Relaxed structures: Hf3TiS4Se4

In Hf3TiS4Se4, one S atom in 12 (site 2 of 2) was replaced by N, Cl or Br. All runs used one cell of 36 atoms, in which the atoms and the lattice relaxed.

Hf3TiS4Se4 (P-3m1), relaxed in r2SCAN+rVV10:
{"group": "P-3m1", "cell": {"a": 3.643, "c": 24.063}, "sites": [["Hf", "1a", 0, 0, 0], ["Hf", "2c", 0, 0, 0.2527], ["S", "2d", "1/3", "2/3", 0.3123], ["S", "2d", "1/3", "2/3", 0.8068], ["Se", "2d", "1/3", "2/3", 0.0666], ["Se", "2d", "1/3", "2/3", 0.5615], ["Ti", "1b", 0, 0, 0.5]]}

Hf3TiS4Se4 (P-3m1), relaxed in HSE06+D3(BJ):
{"group": "P-3m1", "cell": {"a": 3.607, "c": 23.129}, "sites": [["Hf", "1a", 0, 0, 0], ["Hf", "2c", 0, 0, 0.2536], ["S", "2d", "1/3", "2/3", 0.1914], ["S", "2d", "1/3", "2/3", 0.6842], ["Se", "2d", "1/3", "2/3", 0.4368], ["Se", "2d", "1/3", "2/3", 0.9304], ["Ti", "1b", 0, 0, 0.5]]}

N substituting for S (site 2 of 2) in Hf3TiS4Se4 (P-3m1), 1 in 12, relaxed in r2SCAN+D3(BJ):
{"group": "P31m", "cell": {"a": 6.277, "c": 23.61}, "sites": [["Hf", "3c", 0, 0.6667, 0.7468], ["Hf", "3c", 0, 0.6667, 0.0042], ["Hf", "3c", 0, 0.6963, 0.2575], ["N", "1a", 0, 0, 0.2892], ["S", "1a", 0, 0, 0.8077], ["S", "2b", "1/3", "2/3", 0.3161], ["S", "2b", "1/3", "2/3", 0.8077], ["S", "3c", 0, 0.3333, 0.6858], ["S", "3c", 0, 0.3471, 0.1946], ["Se", "1a", 0, 0, 0.0722], ["Se", "1a", 0, 0, 0.5589], ["Se", "2b", "1/3", "2/3", 0.0721], ["Se", "2b", "1/3", "2/3", 0.5591], ["Se", "3c", 0, 0.3333, 0.9356], ["Se", "3c", 0, 0.3334, 0.4335], ["Ti", "3c", 0, 0.6664, 0.496]]}

N substituting for S (site 2 of 2) in Hf3TiS4Se4 (P-3m1), 1 in 12, relaxed in rVV10:
{"group": "P31m", "cell": {"a": 6.348, "c": 23.659}, "sites": [["Hf", "3c", 0, 0.3037, 0.7426], ["Hf", "3c", 0, 0.3333, 0.253], ["Hf", "3c", 0, 0.3333, 0.9961], ["N", "1a", 0, 0, 0.7105], ["S", "1a", 0, 0, 0.1915], ["S", "2b", "1/3", "2/3", 0.1915], ["S", "2b", "1/3", "2/3", 0.6834], ["S", "3c", 0, 0.6531, 0.8063], ["S", "3c", 0, 0.6667, 0.3147], ["Se", "1a", 0, 0, 0.4396], ["Se", "1a", 0, 0, 0.9268], ["Se", "2b", "1/3", "2/3", 0.4394], ["Se", "2b", "1/3", "2/3", 0.927], ["Se", "3c", 0, 0.6666, 0.5673], ["Se", "3c", 0, 0.6667, 0.066], ["Ti", "3c", 0, 0.3337, 0.5036]]}

N substituting for S (site 2 of 2) in Hf3TiS4Se4 (P-3m1), 1 in 12, relaxed in r2SCAN+rVV10:
{"group": "P31m", "cell": {"a": 6.281, "c": 23.627}, "sites": [["Hf", "3c", 0, 0.6667, 0.7471], ["Hf", "3c", 0, 0.6667, 0.0043], ["Hf", "3c", 0, 0.6963, 0.2574], ["N", "1a", 0, 0, 0.2892], ["S", "1a", 0, 0, 0.8079], ["S", "2b", "1/3", "2/3", 0.3159], ["S", "2b", "1/3", "2/3", 0.8079], ["S", "3c", 0, 0.3333, 0.686], ["S", "3c", 0, 0.3471, 0.1944], ["Se", "1a", 0, 0, 0.0723], ["Se", "1a", 0, 0, 0.5588], ["Se", "2b", "1/3", "2/3", 0.0721], ["Se", "2b", "1/3", "2/3", 0.559], ["Se", "3c", 0, 0.3333, 0.9357], ["Se", "3c", 0, 0.3335, 0.4332], ["Ti", "3c", 0, 0.6664, 0.4959]]}

N substituting for S (site 2 of 2) in Hf3TiS4Se4 (P-3m1), 1 in 12, relaxed in HSE06+D3(BJ):
{"group": "P31m", "cell": {"a": 6.194, "c": 23.004}, "sites": [["Hf", "3c", 0, 0.3055, 0.7421], ["Hf", "3c", 0, 0.3333, 0.2533], ["Hf", "3c", 0, 0.3334, 0.9962], ["N", "1a", 0, 0, 0.709], ["S", "1a", 0, 0, 0.1903], ["S", "2b", "1/3", "2/3", 0.1903], ["S", "2b", "1/3", "2/3", 0.6813], ["S", "3c", 0, 0.6527, 0.8076], ["S", "3c", 0, 0.6667, 0.3165], ["Se", "1a", 0, 0, 0.4388], ["Se", "1a", 0, 0, 0.9257], ["Se", "2b", "1/3", "2/3", 0.4389], ["Se", "2b", "1/3", "2/3", 0.926], ["Se", "3c", 0, 0.6667, 0.0675], ["Se", "3c", 0, 0.6679, 0.5675], ["Ti", "3c", 0, 0.3334, 0.5037]]}

Cl substituting for S (site 2 of 2) in Hf3TiS4Se4 (P-3m1), 1 in 12, relaxed in r2SCAN+D3(BJ):
{"group": "P31m", "cell": {"a": 6.298, "c": 24.076}, "sites": [["Cl", "1a", 0, 0, 0.6865], ["Hf", "3c", 0, 0.3333, 0.2528], ["Hf", "3c", 0, 0.3334, 0.0003], ["Hf", "3c", 0, 0.3537, 0.749], ["S", "1a", 0, 0, 0.1932], ["S", "2b", "1/3", "2/3", 0.1932], ["S", "2b", "1/3", "2/3", 0.687], ["S", "3c", 0, 0.6667, 0.3123], ["S", "3c", 0, 0.6755, 0.8072], ["Se", "1a", 0, 0, 0.4379], ["Se", "1a", 0, 0, 0.9336], ["Se", "2b", "1/3", "2/3", 0.4379], ["Se", "2b", "1/3", "2/3", 0.9335], ["Se", "3c", 0, 0.6664, 0.5609], ["Se", "3c", 0, 0.6667, 0.0668], ["Ti", "3c", 0, 0.3333, 0.4992]]}

Cl substituting for S (site 2 of 2) in Hf3TiS4Se4 (P-3m1), 1 in 12, relaxed in rVV10:
{"group": "P31m", "cell": {"a": 6.367, "c": 24.082}, "sites": [["Cl", "1a", 0, 0, 0.3141], ["Hf", "3c", 0, 0.6452, 0.2506], ["Hf", "3c", 0, 0.6666, 0.9996], ["Hf", "3c", 0, 0.6667, 0.7475], ["S", "1a", 0, 0, 0.8079], ["S", "2b", "1/3", "2/3", 0.3136], ["S", "2b", "1/3", "2/3", 0.8079], ["S", "3c", 0, 0.324, 0.1917], ["S", "3c", 0, 0.3333, 0.6873], ["Se", "1a", 0, 0, 0.0677], ["Se", "1a", 0, 0, 0.5634], ["Se", "2b", "1/3", "2/3", 0.0678], ["Se", "2b", "1/3", "2/3", 0.5634], ["Se", "3c", 0, 0.3333, 0.9318], ["Se", "3c", 0, 0.3337, 0.4378], ["Ti", "3c", 0, 0.6667, 0.5009]]}

Cl substituting for S (site 2 of 2) in Hf3TiS4Se4 (P-3m1), 1 in 12, relaxed in r2SCAN+rVV10:
{"group": "P31m", "cell": {"a": 6.3, "c": 24.111}, "sites": [["Cl", "1a", 0, 0, 0.6869], ["Hf", "3c", 0, 0.3333, 0.2525], ["Hf", "3c", 0, 0.3334, 0.0003], ["Hf", "3c", 0, 0.3537, 0.7493], ["S", "1a", 0, 0, 0.1929], ["S", "2b", "1/3", "2/3", 0.1929], ["S", "2b", "1/3", "2/3", 0.6873], ["S", "3c", 0, 0.6667, 0.312], ["S", "3c", 0, 0.6757, 0.8075], ["Se", "1a", 0, 0, 0.4379], ["Se", "1a", 0, 0, 0.9336], ["Se", "2b", "1/3", "2/3", 0.4379], ["Se", "2b", "1/3", "2/3", 0.9335], ["Se", "3c", 0, 0.6664, 0.561], ["Se", "3c", 0, 0.6667, 0.0668], ["Ti", "3c", 0, 0.3333, 0.4992]]}

Br substituting for S (site 2 of 2) in Hf3TiS4Se4 (P-3m1), 1 in 12, relaxed in r2SCAN+D3(BJ):
{"group": "P31m", "cell": {"a": 6.308, "c": 24.167}, "sites": [["Br", "1a", 0, 0, 0.6811], ["Hf", "3c", 0, "1/3", 0.2524], ["Hf", "3c", 0, 0.3334, 0.0011], ["Hf", "3c", 0, 0.3552, 0.7511], ["S", "1a", 0, 0, 0.1931], ["S", "2b", "1/3", "2/3", 0.1931], ["S", "2b", "1/3", "2/3", 0.6893], ["S", "3c", 0, 0.6667, 0.3115], ["S", "3c", 0, 0.6773, 0.8088], ["Se", "1a", 0, 0, 0.4367], ["Se", "1a", 0, 0, 0.9347], ["Se", "2b", "1/3", "2/3", 0.4367], ["Se", "2b", "1/3", "2/3", 0.9346], ["Se", "3c", 0, 0.6655, 0.5591], ["Se", "3c", 0, 0.6667, 0.0673], ["Ti", "3c", 0, 0.3332, 0.4976]]}

Br substituting for S (site 2 of 2) in Hf3TiS4Se4 (P-3m1), 1 in 12, relaxed in rVV10:
{"group": "P31m", "cell": {"a": 6.378, "c": 24.171}, "sites": [["Br", "1a", 0, 0, 0.6803], ["Hf", "3c", 0, "1/3", 0.2521], ["Hf", "3c", 0, 0.3334, 0.0011], ["Hf", "3c", 0, 0.3564, 0.7515], ["S", "1a", 0, 0, 0.192], ["S", "2b", "1/3", "2/3", 0.192], ["S", "2b", "1/3", "2/3", 0.6888], ["S", "3c", 0, 0.6667, 0.312], ["S", "3c", 0, 0.6779, 0.8099], ["Se", "1a", 0, 0, 0.4355], ["Se", "1a", 0, 0, 0.9335], ["Se", "2b", "1/3", "2/3", 0.4354], ["Se", "2b", "1/3", "2/3", 0.9333], ["Se", "3c", 0, 0.6651, 0.5603], ["Se", "3c", 0, 0.6667, 0.0686], ["Ti", "3c", 0, 0.3331, 0.4976]]}

Br substituting for S (site 2 of 2) in Hf3TiS4Se4 (P-3m1), 1 in 12, relaxed in r2SCAN+rVV10:
{"group": "P31m", "cell": {"a": 6.309, "c": 24.203}, "sites": [["Br", "1a", 0, 0, 0.6815], ["Hf", "3c", 0, 0.3333, 0.2521], ["Hf", "3c", 0, 0.3334, 0.001], ["Hf", "3c", 0, 0.3553, 0.7514], ["S", "1a", 0, 0, 0.1928], ["S", "2b", "1/3", "2/3", 0.1928], ["S", "2b", "1/3", "2/3", 0.6896], ["S", "3c", 0, 0.6667, 0.3113], ["S", "3c", 0, 0.6774, 0.8091], ["Se", "1a", 0, 0, 0.4368], ["Se", "1a", 0, 0, 0.9347], ["Se", "2b", "1/3", "2/3", 0.4367], ["Se", "2b", "1/3", "2/3", 0.9345], ["Se", "3c", 0, 0.6655, 0.5592], ["Se", "3c", 0, 0.6667, 0.0671], ["Ti", "3c", 0, 0.3332, 0.4977]]}
